Crystal record: RuIr2Co (I-4m2)

The starting structure is a calculated one from the Alexandria database (agm003176183).

r2SCAN: meta-GGA DFT (our DFT code), gave the structure
PBEsol: plane-wave DFT (our DFT code), relaxed for itself
PET-OMat-S: machine-learned potential, relaxed for itself
HISS: hybrid DFT (our DFT code), relaxed for itself

Computing times, on virtual CPUs of a shared AMD EPYC server
Method | k-points | One run
r2SCAN (our DFT code) | 14×14×14 | 96 s on 1 CPU
r2SCAN (VASP) | 14×14×14 | not given
PBEsol (our DFT code) | 14×14×14 | 52 s on 1 CPU
OFR2 (VASP) | 14×14×14 | not given
r2SCAN+rVV10 (our DFT code) | 14×14×14 | 60 s on 1 CPU
HISS (our DFT code) | 13×13×13 | 80 s on 12 CPUs
HSE06 (our DFT code) | 13×13×13 | 50 s on 12 CPUs
PET-OMat-S | n/a | under 1 s on 1 CPU
One run is the wall time to compute the 4-atom cell from scratch, at fixed geometry with those k-points, plus any analysis of its bands, orbitals and charges, which differs between methods.

The properties listed below are for a state with no moment on Co. HISS tends to make a metal's bands too wide and its moments too large, so a GGA is often nearer to measurement. HISS is a doubly range-separated hybrid on PBE, with exact exchange only at middle range. The density of states is a broadened average over interpolated bands, and can be 20% or more from the value at the Fermi level itself. A review of the runs doubts the formation energy from r2SCAN (our DFT code), r2SCAN+rVV10 (our DFT code) and HSE06 (our DFT code), as a missing or small moment may come from starting with too little spin, or none.

data_RuIr2Co
_symmetry_space_group_name_H-M 'I-4m2'
_symmetry_Int_Tables_number 119
_cell_length_a 3.724
_cell_length_b 3.724
_cell_length_c 7.542
_cell_angle_alpha 90
_cell_angle_beta 90
_cell_angle_gamma 90
loop_
_atom_site_label
_atom_site_fract_x
_atom_site_fract_y
_atom_site_fract_z
Co1 0 0 0
Ru1 0 0.5 0.25
Ir1 0 0 0.5
Ir2 0.5 0 0.25

At 0 K, PBEsol finds no imaginary vibration at the zone centre. In r2SCAN it is unstable against its elements.

Property | r2SCAN | PBEsol | PET-OMat-S | HISS
Formation energy (eV/atom) | 0.100 | 0.028 | 0.026 | n/a
Bulk modulus (GPa) | n/a | 351 | 275 | n/a
Density of states within 0.4 eV of E_F (states/eV per atom) | 1.19 | 1.23 | n/a | 0.71
Shear modulus (GPa) | n/a | 211 | 178 | n/a

The hybrid HSE06 in our DFT code disagrees on the formation energy, giving 0.267 eV/atom.